Relaxed structures: EuZn2P2

Films of EuZn2P2 with (11-20) faces were cut to different thicknesses. Each has the bulk's composition, and bare surfaces. Indices refer to the conventional cell of the ordered crystal (P-3m1). The in-plane lattice was held at the bulk's, and all atoms relaxed.

EuZn2P2 (P-3m1), spin-polarized, relaxed in PBEsol:
{"group": "P-3m1", "cell": {"a": 4.019, "c": 6.721}, "sites": [["Eu", "1a", 0, 0, 0], ["P", "2d", "1/3", "2/3", 0.265], ["Zn", "2d", "1/3", "2/3", 0.6358]]}

The (11-20) surface of EuZn2P2 (P-3m1), 4.0 Å film, spin-polarized, relaxed in PBEsol:
10
Lattice="6.7211 0 0 0 6.9613 0 0 0 15.0098" pbc="T T F"
P 4.956 1.159 6.415
P 1.765 5.803 6.415
Eu 0 3.481 6.636
Zn 2.559 1.005 6.828
Zn 4.162 5.957 6.828
Zn 4.162 2.476 8.182
Zn 2.559 4.485 8.182
Eu 0 0 8.374
P 1.765 2.322 8.595
P 4.956 4.639 8.595

The (11-20) surface of EuZn2P2 (P-3m1), 6.0 Å film, spin-polarized, relaxed in PBEsol:
15
Lattice="6.7211 0 0 0 6.9613 0 0 0 17.0196" pbc="T T F"
P 4.894 1.188 6.404
Eu 0 3.481 6.449
P 1.827 5.774 6.404
Zn 2.575 1.016 6.804
Zn 4.146 5.945 6.804
Eu 0 0 8.51
Zn 4.4 2.233 8.51
P 1.688 2.407 8.51
P 5.033 4.554 8.51
Zn 2.321 4.728 8.51
Zn 2.575 1.016 10.215
Zn 4.146 5.945 10.215
P 4.894 1.188 10.615
Eu 0 3.481 10.571
P 1.827 5.774 10.615

The (11-20) surface of EuZn2P2 (P-3m1), 8.0 Å film, spin-polarized, relaxed in PBEsol:
20
Lattice="6.7211 0 0 0 6.9613 0 0 0 19.0293" pbc="T T F"
P 4.882 1.204 6.422
P 1.839 5.758 6.422
Eu 0 3.481 6.527
Zn 2.568 1.012 6.795
Zn 4.153 5.949 6.795
Eu 0 0 8.379
Zn 4.308 2.29 8.495
P 1.733 2.37 8.525
P 4.988 4.591 8.525
Zn 2.413 4.672 8.495
P 4.988 1.111 10.505
Zn 2.413 1.191 10.535
Zn 4.308 5.77 10.535
P 1.733 5.851 10.505
Eu 0 3.481 10.65
Zn 4.153 2.469 12.234
Zn 2.568 4.493 12.234
Eu 0 0 12.502
P 1.839 2.277 12.607
P 4.882 4.684 12.607
